Relaxed structures: MnZnS2

Films of MnZnS2 with (11-20) faces were cut to different thicknesses. Each has the bulk's composition, and bare surfaces. The in-plane lattice was held at the bulk's, and all atoms relaxed.

MnZnS2 (P3m1), spin-polarized, not the ground state, relaxed in r2SCAN (VASP):
{"group": "P3m1", "cell": {"a": 3.885, "c": 6.393}, "sites": [["Mn", "1a", 0, 0, 0.4963], ["S", "1a", 0, 0, 0.1179], ["S", "1c", "2/3", "1/3", 0.6344], ["Zn", "1c", "2/3", "1/3", 0.9994]]}

The (11-20) surface of MnZnS2 (P3m1), 3.8 Å film, spin-polarized, not the ground state, relaxed in r2SCAN (VASP):
8
Lattice="6.3978 0 0 0 6.7271 0 0 0 14.9239" pbc="T T F"
S 2.228 5.644 6.305
S 5.53 3.326 6.442
Mn 3.309 3.719 7.102
Zn 0.143 5.25 7.07
Mn 3.309 0.356 7.822
Zn 0.143 1.886 7.853
S 5.53 6.689 8.482
S 2.228 2.28 8.618

The (11-20) surface of MnZnS2 (P3m1), 3.8 Å film, spin-polarized, not the ground state, relaxed in PBEsol (GPAW):
8
Lattice="6.32 0 0 0 6.6615 0 0 0 14.9239" pbc="T T F"
S 2.211 5.583 6.305
S 5.443 3.29 6.426
Mn 3.279 3.698 7.141
Zn 0.14 5.193 7.089
Mn 3.279 0.367 7.783
Zn 0.14 1.862 7.835
S 5.443 6.621 8.498
S 2.211 2.252 8.619

The (11-20) surface of MnZnS2 (P3m1), 5.8 Å film, spin-polarized, not the ground state, relaxed in r2SCAN (VASP):
12
Lattice="6.3978 0 0 0 6.7271 0 0 0 16.8478" pbc="T T F"
S 2.301 5.735 6.346
S 5.612 3.28 6.431
Mn 3.319 3.657 6.73
Zn 0.177 5.264 6.89
S 2.281 2.287 8.424
Zn 6.284 2.252 8.424
Mn 3.083 6.71 8.424
S 5.556 6.697 8.424
Zn 0.177 5.264 9.958
Mn 3.319 3.657 10.118
S 5.612 3.28 10.417
S 2.301 5.735 10.502

The (11-20) surface of MnZnS2 (P3m1), 5.8 Å film, spin-polarized, not the ground state, relaxed in PBEsol (GPAW):
12
Lattice="6.32 0 0 0 6.6615 0 0 0 16.8478" pbc="T T F"
S 5.53 3.238 6.433
S 2.292 5.691 6.36
Mn 3.285 3.64 6.785
Zn 0.178 5.207 6.907
S 2.255 2.248 8.424
Zn 6.198 2.232 8.424
Mn 3.047 6.627 8.424
S 5.468 6.634 8.424
Zn 0.178 5.207 9.941
Mn 3.285 3.64 10.063
S 5.53 3.238 10.415
S 2.292 5.691 10.487

The (11-20) surface of MnZnS2 (P3m1), 7.7 Å film, spin-polarized, not the ground state, relaxed in r2SCAN (VASP):
16
Lattice="6.3978 0 0 0 6.7271 0 0 0 18.7717" pbc="T T F"
S 2.306 5.706 6.282
S 5.628 3.306 6.431
Mn 3.35 3.673 6.821
Zn 0.212 5.266 6.961
Zn 6.327 2.23 8.346
Mn 3.127 6.724 8.281
S 5.573 6.705 8.439
S 2.292 2.268 8.451
S 5.573 3.342 10.333
S 2.292 5.631 10.321
Zn 6.327 5.594 10.426
Mn 3.127 3.36 10.491
Zn 0.212 1.902 11.811
Mn 3.35 0.31 11.951
S 5.628 6.67 12.341
S 2.306 2.342 12.489

The (11-20) surface of MnZnS2 (P3m1), 7.7 Å film, spin-polarized, not the ground state, relaxed in PBEsol (GPAW):
16
Lattice="6.32 0 0 0 6.6615 0 0 0 18.7717" pbc="T T F"
S 2.299 5.662 6.3
S 5.543 3.266 6.442
Mn 3.329 3.681 6.935
Zn 0.222 5.203 6.991
Mn 3.092 6.649 8.286
Zn 6.234 2.204 8.352
S 2.262 2.229 8.479
S 5.484 6.633 8.45
S 5.484 3.303 10.322
S 2.262 5.56 10.293
Zn 6.234 5.535 10.42
Mn 3.092 3.319 10.486
Mn 3.329 0.35 11.836
Zn 0.222 1.873 11.781
S 5.543 6.597 12.33
S 2.299 2.331 12.471
